Orthorhombic AuGaSeTe from first principles

This crystal was modelled from CuGaSeTe (I212121; itself made from CuGaSe2 by substitution) by replacing Cu by Au.

How was it computed?
We optimised the atoms and lattice with plane-wave PBEsol in our DFT code, keeping the symmetry. For comparison we relaxed it with the machine-learned potential SevenNet-l3i5+D3(BJ), r2SCAN (our DFT code) and LDA (GPAW).

Computing times, on virtual CPUs of a shared Intel Xeon (Granite Rapids) server
Method | k-points | One run
PBEsol (our DFT code) | 6×6×6 | 3.2 min on 1 CPU
LDA (GPAW) | 6×6×6 | not given
r2SCAN (our DFT code) | 6×6×6 | 2.1 min on 12 CPUs
SevenNet-l3i5+D3(BJ) | n/a | under 1 s on 1 CPU
One run is the wall time to compute the 8-atom cell from scratch, at fixed geometry with those k-points, plus any analysis of its bands, orbitals and charges, which differs between methods.

A machine-learned potential finds that this structure, once disturbed, distorts and gains at least 25 meV per atom.

Where are the atoms?
data_AuGaSeTe
_symmetry_space_group_name_H-M 'I212121'
_symmetry_Int_Tables_number 24
_cell_length_a 6.014
_cell_length_b 6.067
_cell_length_c 11.75
_cell_angle_alpha 90
_cell_angle_beta 90
_cell_angle_gamma 90
loop_
_atom_site_label
_atom_site_fract_x
_atom_site_fract_y
_atom_site_fract_z
Au1 0 0.25 0.3831
Ga1 0 0.25 0.8836
Se1 0.25 0.4815 0
Te1 0.2579 0 0.25

Ga has 2 Se at 2.47 and 2 Te at 2.62 Å.

What does the calculation predict?
Formation energy (eV/atom): PBEsol gives −0.218, SevenNet-l3i5+D3(BJ) gives −0.198, r2SCAN gives −0.308, LDA gives −0.229
Volume per atom (Å³): PBEsol gives 26.79, SevenNet-l3i5+D3(BJ) gives 27.50, r2SCAN gives 27.35, LDA gives 26.13
Highest TO phonon at Γ (cm⁻¹): PBEsol gives 213, SevenNet-l3i5+D3(BJ) gives 193

It has no band gap in PBEsol.

What is known of its stability?
At 0 K, PBEsol finds a vibration that is very soft or unstable.